Relaxed structures: N

Hydrostatic pressure was applied to N. The atoms and the lattice relaxed at each pressure.

N (P-1), relaxed in rev-vdW-DF2 (Quantum ESPRESSO) (doubtful):
{"group": "P-1", "cell": {"a": 4.0, "b": 4.003, "c": 5.242, "alpha": 90.53, "beta": 90.93, "gamma": 90.08}, "sites": [["N", "2i", 0.0977, 0.9021, 0.9981], ["N", "2i", 0.4025, 0.4022, 0.507]]}

N (P-1), at 1 GPa, relaxed in rev-vdW-DF2 (Quantum ESPRESSO):
{"group": "P-1", "cell": {"a": 3.763, "b": 3.767, "c": 4.987, "alpha": 89.39, "beta": 89.05, "gamma": 89.96}, "sites": [["N", "2i", 0.1038, 0.8958, 0.0016], ["N", "2i", 0.3965, 0.3962, 0.4927]]}

N (P-1), at 3 GPa, relaxed in rev-vdW-DF2 (Quantum ESPRESSO):
{"group": "P-1", "cell": {"a": 3.488, "b": 3.537, "c": 4.926, "alpha": 90.78, "beta": 98.21, "gamma": 90.43}, "sites": [["N", "2i", 0.0964, 0.8922, 0.9641], ["N", "2i", 0.4078, 0.3946, 0.5428]]}
